Crystal record: Ge5SiN8 (R-3m)

The starting structure is that of Ge3N4 (Fd-3m), with 1/6 of the Ge replaced by Si in one ordered arrangement.

The geometry is from PBEsol (VASP, 520 eV cutoff) under symmetry constraints. Single-point runs followed with the hybrid HSE06@PBE (GPAW) and r2SCAN+rVV10 (VASP). Values from the machine-learned potential PET-OMat-S+D3(BJ) follow a separate relaxation.

Computing times, on virtual CPUs of a shared server
Method | k-points | One run
PBEsol (VASP) | 6×6×6 | not given
r2SCAN+rVV10 (VASP) | 6×6×6 | not given
HSE06@PBE (GPAW) | 3×3×3 | 3 min on 2 CPUs
PET-OMat-S+D3(BJ) | n/a | under 1 s on 1 CPU
One run is the wall time to compute the 14-atom cell from scratch, at fixed geometry with those k-points, plus any analysis of its bands, orbitals and charges, which differs between methods.

Band gap (eV): PBEsol gives 2.13, HSE06@PBE gives 3.40, r2SCAN+rVV10 gives 2.65
Formation energy (eV/atom): PBEsol gives −0.323, PET-OMat-S+D3(BJ) gives −0.321
Volume per atom (Å³): PBEsol gives 9.66, PET-OMat-S+D3(BJ) gives 9.70
Bulk modulus (GPa): PBEsol gives 244, PET-OMat-S+D3(BJ) gives 227
Harmonic-mean electron mass (m_e): PBEsol gives 0.395, r2SCAN+rVV10 gives 0.383
Harmonic-mean hole mass (m_e): PBEsol gives 0.74, r2SCAN+rVV10 gives 0.76

In PBEsol the gap is direct; the valence edge is mainly N p.

At 0 K, PBEsol finds no imaginary vibration at the zone centre.

{"space_group": "R-3m (No. 166, hexagonal axes)", "abc_angstrom": [5.765, 5.765, 14.097], "angles": [90, 90, 120], "sites": [["N", "18h", 0.1805, 0.3611, 0.0841], ["N", "6c", 0, 0, 0.259], ["Si", "3b", 0, 0, 0.5], ["Ge", "9e", 0, 0.5, 0], ["Ge", "6c", 0, 0, 0.1262]]}

Si has 6 N at 1.92 Å.